Relaxed structures: LiBiO2

One point defect at a time was put into strained LiBiO2: O vacancy (next to 2 Li); Bi vacancy; F interstitial. The perfect cell has 32 atoms. Its lattice was held, and the atoms relaxed.

LiBiO2 (Pmm2), under +4.5% of biaxial strain in the (100) plane (on the ordered crystal's own axes), relaxed in PBE+D3(BJ) (Quantum ESPRESSO):
{"group": "Pmm2", "cell": {"a": 3.729, "b": 4.117, "c": 3.712}, "sites": [["Bi", "1d", 0.5, 0.5, 0.7671], ["Li", "1a", 0, 0, 0.1357], ["O", "1b", 0, 0.5, 0.0997], ["O", "1c", 0.5, 0, 0.9975]]}

A neutral O vacancy (next to 2 Li) in LiBiO2 (Pmm2), under +4.5% of biaxial strain in the (100) plane (on the ordered crystal's own axes), 32-atom cell, relaxed in PBE+D3(BJ) (Quantum ESPRESSO):
{"group": "Fmm2", "cell": {"a": 8.233, "b": 14.917, "c": 14.846}, "sites": [["Bi", "8b", 0.25, 0.25, 0.1811], ["Bi", "8b", 0.25, 0.25, 0.4287], ["Bi", "8d", 0.2306, 0, 0.1903], ["Bi", "8d", 0.2423, 0, 0.4343], ["Li", "8c", 0, 0.1167, 0.5972], ["Li", "8c", 0, 0.12, 0.8402], ["Li", "8c", 0, 0.1259, 0.3371], ["Li", "8c", 0, 0.1382, 0.0842], ["O", "4a", 0, 0, 0.3664], ["O", "4a", 0, 0, 0.6448], ["O", "4a", 0, 0, 0.8963], ["O", "8c", 0, 0.2407, 0.6226], ["O", "8c", 0, 0.2492, 0.8703], ["O", "16e", 0.2327, 0.1218, 0.1005], ["O", "16e", 0.2495, 0.1237, 0.8483]]}

A neutral F interstitial in LiBiO2 (Pmm2), under +4.5% of biaxial strain in the (100) plane (on the ordered crystal's own axes), 32-atom cell, relaxed in PBE+D3(BJ) (Quantum ESPRESSO):
33
Lattice="-8.2334 0 0 4.1167 7.4232 0 -4.1167 0 -7.4583" pbc="T T T"
Li -8.254 4.429 -7.437
O -5.953 4.684 -7.192
O -2.185 4.875 -7.093
Li -3.957 0.938 -6.875
O -4.041 2.803 -6.395
Bi -6.243 2.982 -5.781
O -8.245 0.021 -5.653
Bi -6.159 6.408 -5.656
Bi -2.018 6.629 -5.58
Bi -2.046 3.222 -5.539
O -8.118 4.194 -5.514
O 0.149 7.324 -5.198
O -2.427 4.862 -4.201
Li -8.225 0.718 -3.903
O -5.935 3.984 -3.845
Li 0.271 4.361 -3.682
Li -3.764 0.626 -3.48
Li -4.032 4.317 -3.372
O -6.483 0.661 -3.168
O -1.631 0.584 -3.074
O -3.79 2.455 -3.005
Bi -5.952 2.515 -2.169
O -0.024 3.263 -2.197
Bi -2.045 6.273 -1.792
Bi -1.962 2.264 -1.736
O -4.081 5.378 -1.713
Bi 2.154 6.265 -1.676
O 0.052 6.945 -1.722
Li 0.065 4.143 -0.26
O -1.578 0.371 -0.23
O -6.386 0.154 -0.059
F -4.233 2.46 -0.136
Li -4.367 0.611 -0.002
